Relaxed structures: Cs2Co4Se3S

In Cs2Co4Se3S, every Co atom was replaced by Mg, Mn, Fe or Ni. Each began in the structure of Cs2Co4Se3S, and the atoms and the lattice relaxed within its symmetry.

Cs2Co4Se3S (Amm2), spin-polarized, relaxed in PBEsol (our DFT code):
{"group": "Amm2", "cell": {"a": 5.382, "b": 5.382, "c": 14.087}, "sites": [["Co", "8f", 0.245, 0.2453, 0.253], ["Cs", "2a", 0, 0, 0.9974], ["Cs", "2b", 0.5, 0, 0.4967], ["S", "2a", 0, 0, 0.3311], ["Se", "2a", 0, 0, 0.6594], ["Se", "2b", 0.5, 0, 0.1598], ["Se", "2b", 0.5, 0, 0.8438]]}

Cs2Co4Se3S (Amm2), spin-polarized, relaxed in GAM (VASP) (doubtful):
{"group": "Amm2", "cell": {"a": 5.63, "b": 5.621, "c": 15.375}, "sites": [["Co", "8f", 0.2314, 0.2319, 0.2527], ["Cs", "2a", 0, 0, 0.9958], ["Cs", "2b", 0.5, 0, 0.4969], ["S", "2a", 0, 0, 0.3434], ["Se", "2a", 0, 0, 0.6559], ["Se", "2b", 0.5, 0, 0.1561], ["Se", "2b", 0.5, 0, 0.8412]]}

Cs2Co4Se3S (Amm2), spin-polarized, relaxed in r2SCAN (our DFT code) (doubtful):
{"group": "Amm2", "cell": {"a": 5.454, "b": 5.454, "c": 15.299}, "sites": [["Co", "8f", 0.2417, 0.2417, 0.2524], ["Cs", "2a", 0, 0, 0.9969], ["Cs", "2b", 0.5, 0, 0.4968], ["S", "2a", 0, 0, 0.3434], ["Se", "2a", 0, 0, 0.6527], ["Se", "2b", 0.5, 0, 0.1528], ["Se", "2b", 0.5, 0, 0.8477]]}

Cs2Co4Se3S (Amm2), spin-polarized, relaxed in HSE06 (our DFT code) (doubtful):
{"group": "Amm2", "cell": {"a": 5.573, "b": 5.572, "c": 15.383}, "sites": [["Co", "8f", 0.245, 0.2445, 0.2523], ["Cs", "2a", 0, 0, 0.997], ["Cs", "2b", 0.5, 0, 0.4972], ["S", "2a", 0, 0, 0.343], ["Se", "2a", 0, 0, 0.6514], ["Se", "2b", 0.5, 0, 0.1513], ["Se", "2b", 0.5, 0, 0.8508]]}

Cs2Mg4Se3S (Amm2), unstable to distortion according to a learned potential, relaxed in GAM (VASP):
{"group": "Amm2", "cell": {"a": 6.52, "b": 6.358, "c": 15.747}, "sites": [["Cs", "2a", 0, 0, 0.9873], ["Cs", "2b", 0.5, 0, 0.4991], ["Mg", "8f", 0.2224, 0.2277, 0.7582], ["S", "2a", 0, 0, 0.3257], ["Se", "2a", 0, 0, 0.6226], ["Se", "2b", 0.5, 0, 0.1832], ["Se", "2b", 0.5, 0, 0.8493]]}

Cs2Mg4Se3S (Amm2), unstable to distortion according to a learned potential, relaxed in r2SCAN (our DFT code):
{"group": "Amm2", "cell": {"a": 6.345, "b": 6.315, "c": 15.189}, "sites": [["Cs", "2a", 0, 0, 0.9983], ["Cs", "2b", 0.5, 0, 0.4951], ["Mg", "8f", 0.2287, 0.2282, 0.7563], ["S", "2a", 0, 0, 0.3267], ["Se", "2a", 0, 0, 0.6274], ["Se", "2b", 0.5, 0, 0.1767], ["Se", "2b", 0.5, 0, 0.8508]]}

Cs2Mg4Se3S (Amm2), unstable to distortion according to a learned potential, relaxed in HSE06 (our DFT code):
{"group": "Amm2", "cell": {"a": 6.391, "b": 6.344, "c": 15.295}, "sites": [["Cs", "2a", 0, 0, 0.9983], ["Cs", "2b", 0.5, 0, 0.4962], ["Mg", "8f", 0.2278, 0.2285, 0.7565], ["S", "2a", 0, 0, 0.3251], ["Se", "2a", 0, 0, 0.628], ["Se", "2b", 0.5, 0, 0.1783], ["Se", "2b", 0.5, 0, 0.8484]]}

Cs2Fe4Se3S (Amm2), relaxed in GAM (VASP):
{"group": "Amm2", "cell": {"a": 5.415, "b": 5.414, "c": 14.942}, "sites": [["Cs", "2a", 0, 0, 0.9959], ["Cs", "2b", 0.5, 0, 0.4963], ["Fe", "8f", 0.2449, 0.2449, 0.2533], ["S", "2a", 0, 0, 0.3256], ["Se", "2a", 0, 0, 0.6656], ["Se", "2b", 0.5, 0, 0.1658], ["Se", "2b", 0.5, 0, 0.8376]]}

Cs2Fe4Se3S (Amm2), relaxed in r2SCAN (our DFT code):
{"group": "Amm2", "cell": {"a": 5.359, "b": 5.359, "c": 14.506}, "sites": [["Cs", "2a", 0, 0, 0.0032], ["Cs", "2b", 0.5, 0, 0.5029], ["Fe", "8f", 0.2454, 0.2455, 0.747], ["S", "2a", 0, 0, 0.6714], ["Se", "2a", 0, 0, 0.3372], ["Se", "2b", 0.5, 0, 0.1604], ["Se", "2b", 0.5, 0, 0.8371]]}

Cs2Fe4Se3S (Amm2), relaxed in HSE06 (our DFT code):
{"group": "Amm2", "cell": {"a": 5.328, "b": 5.325, "c": 14.406}, "sites": [["Cs", "2a", 0, 0, 0.9969], ["Cs", "2b", 0.5, 0, 0.4969], ["Fe", "8f", 0.2457, 0.2458, 0.2536], ["S", "2a", 0, 0, 0.3256], ["Se", "2a", 0, 0, 0.664], ["Se", "2b", 0.5, 0, 0.1642], ["Se", "2b", 0.5, 0, 0.8379]]}

Cs2Ni4Se3S (Amm2), relaxed in GAM (VASP):
{"group": "Amm2", "cell": {"a": 5.879, "b": 5.867, "c": 14.116}, "sites": [["Cs", "2a", 0, 0, 0.9961], ["Cs", "2b", 0.5, 0, 0.4971], ["Ni", "8f", 0.2284, 0.2293, 0.2524], ["S", "2a", 0, 0, 0.3275], ["Se", "2a", 0, 0, 0.6659], ["Se", "2b", 0.5, 0, 0.1691], ["Se", "2b", 0.5, 0, 0.8348]]}

Cs2Ni4Se3S (Amm2), relaxed in r2SCAN (our DFT code):
{"group": "Amm2", "cell": {"a": 5.692, "b": 5.701, "c": 13.747}, "sites": [["Cs", "2a", 0, 0, 0.0042], ["Cs", "2b", 0.5, 0, 0.502], ["Ni", "8f", 0.2341, 0.2323, 0.7474], ["S", "2a", 0, 0, 0.6621], ["Se", "2a", 0, 0, 0.3344], ["Se", "2b", 0.5, 0, 0.1706], ["Se", "2b", 0.5, 0, 0.8371]]}

Cs2Ni4Se3S (Amm2), relaxed in HSE06 (our DFT code) (doubtful: it relaxed to a cell whose proportions differ from the given one's by over 8%):
{"group": "Amm2", "cell": {"a": 5.902, "b": 5.917, "c": 13.339}, "sites": [["Cs", "2a", 0, 0, 0.9976], ["Cs", "2b", 0.5, 0, 0.5059], ["Ni", "8f", 0.234, 0.2473, 0.7461], ["S", "2a", 0, 0, 0.682], ["Se", "2a", 0, 0, 0.3544], ["Se", "2b", 0.5, 0, 0.1742], ["Se", "2b", 0.5, 0, 0.8016]]}
